Relaxed structures: CsRbSc2Se4

A uniaxial stress strained CsRbSc2Se4 along [001]. Positive strain is tensile. Indices refer to the conventional cell of the ordered crystal (C2/m). On the hexagonal axes of the simpler crystal in which Rb and Cs aren't told apart, [001] is of the type <10-10>. The atoms and the rest of the lattice relaxed, so that the only stress is the imposed one.

CsRbSc2Se4 (C2/m), relaxed in PBE (VASP):
{"group": "C2/m", "cell": {"a": 16.394, "b": 4.064, "c": 7.034, "beta": 98.11}, "sites": [["Cs", "2a", 0, 0, 0], ["Rb", "2d", 0, 0.5, 0.5], ["Sc", "4i", 0.2489, 0.5, 0.2505], ["Se", "4i", 0.1581, 0, 0.3906], ["Se", "4i", 0.161, 0.5, 0.8832]]}

CsRbSc2Se4 (C2/m), -0.5% uniaxial strain along [001], relaxed in PBE (VASP):
{"group": "C2/m", "cell": {"a": 16.403, "b": 4.07, "c": 6.999, "beta": 97.93}, "sites": [["Cs", "2a", 0, 0, 0], ["Rb", "2d", 0, 0.5, 0.5], ["Sc", "4i", 0.2488, 0.5, 0.2504], ["Se", "4i", 0.158, 0, 0.3908], ["Se", "4i", 0.1609, 0.5, 0.8834]]}

CsRbSc2Se4 (C2/m), -1% uniaxial strain along [001], relaxed in PBE (VASP):
{"group": "C2/m", "cell": {"a": 16.412, "b": 4.076, "c": 6.963, "beta": 97.74}, "sites": [["Cs", "2a", 0, 0, 0], ["Rb", "2d", 0, 0.5, 0.5], ["Sc", "4i", 0.2488, 0.5, 0.2503], ["Se", "4i", 0.1579, 0, 0.391], ["Se", "4i", 0.1608, 0.5, 0.8836]]}

CsRbSc2Se4 (C2/m), -1.5% uniaxial strain along [001], relaxed in PBE (VASP):
{"group": "C2/m", "cell": {"a": 16.42, "b": 4.082, "c": 6.928, "beta": 97.55}, "sites": [["Cs", "2a", 0, 0, 0], ["Rb", "2d", 0, 0.5, 0.5], ["Sc", "4i", 0.2487, 0.5, 0.2503], ["Se", "4i", 0.1578, 0, 0.3912], ["Se", "4i", 0.1607, 0.5, 0.8838]]}

CsRbSc2Se4 (C2/m), -1.5% uniaxial strain along [001], other dimensions held, relaxed in PBE (VASP):
{"group": "C2/m", "cell": {"a": 16.389, "b": 4.064, "c": 6.928, "beta": 97.99}, "sites": [["Cs", "2a", 0, 0, 0], ["Rb", "2d", 0, 0.5, 0.5], ["Sc", "4i", 0.2487, 0.5, 0.2502], ["Se", "4i", 0.1577, 0, 0.3903], ["Se", "4i", 0.1604, 0.5, 0.8827]]}
